Hf4CN (Cmmm)

The starting structure is that of Hf2N (P4_2/mnm), with half of the N replaced by C in one ordered arrangement.

Method
PBEsol: plane-wave DFT (VASP), gave the structure
SevenNet-l3i5: machine-learned potential, relaxed for itself

Computing times, on virtual CPUs of a shared server
Method | k-points | One run
PBEsol (VASP) | 7×7×10 | 3.5 min on 1 CPU
SevenNet-l3i5 | n/a | under 1 s on 1 CPU
One run is the wall time to compute the 6-atom cell from scratch, at fixed geometry with those k-points, plus any analysis of its bands, orbitals and charges, which differs between methods.

The density of states is a broadened average over interpolated bands, and can be 20% or more from the value at the Fermi level itself. The formation energy's elemental references include diamond-cubic C.

Structure
The crystal is orthorhombic (Cmmm). Its primitive cell in extended XYZ format, in Å:
6
Lattice="3.769 -3.7606 0 3.769 3.7606 0 0 0 3.2734" pbc="T T T"
C 0 0 0
N 3.769 0 1.637
Hf 3.769 -1.526 0
Hf 3.769 1.526 0
Hf 5.995 0 1.637
Hf 1.543 0 1.637

Properties
Property | PBEsol | SevenNet-l3i5
Formation energy (eV/atom) | −1.050 | −0.940
Volume per atom (Å³) | 15.47 | 15.95
Bulk modulus (GPa) | 201 | n/a
Density of states at E_F (states/eV per atom) | 0.48 | n/a
Shear modulus (GPa) | 106 | n/a
Highest phonon at Γ (cm⁻¹) | 640 | 424

It has no band gap in PBEsol, and the states at the Fermi level are mainly Hf d.

Stability
At 0 K, PBEsol finds no imaginary vibration at the zone centre, though SevenNet-l3i5 finds a vibration that is very soft or unstable.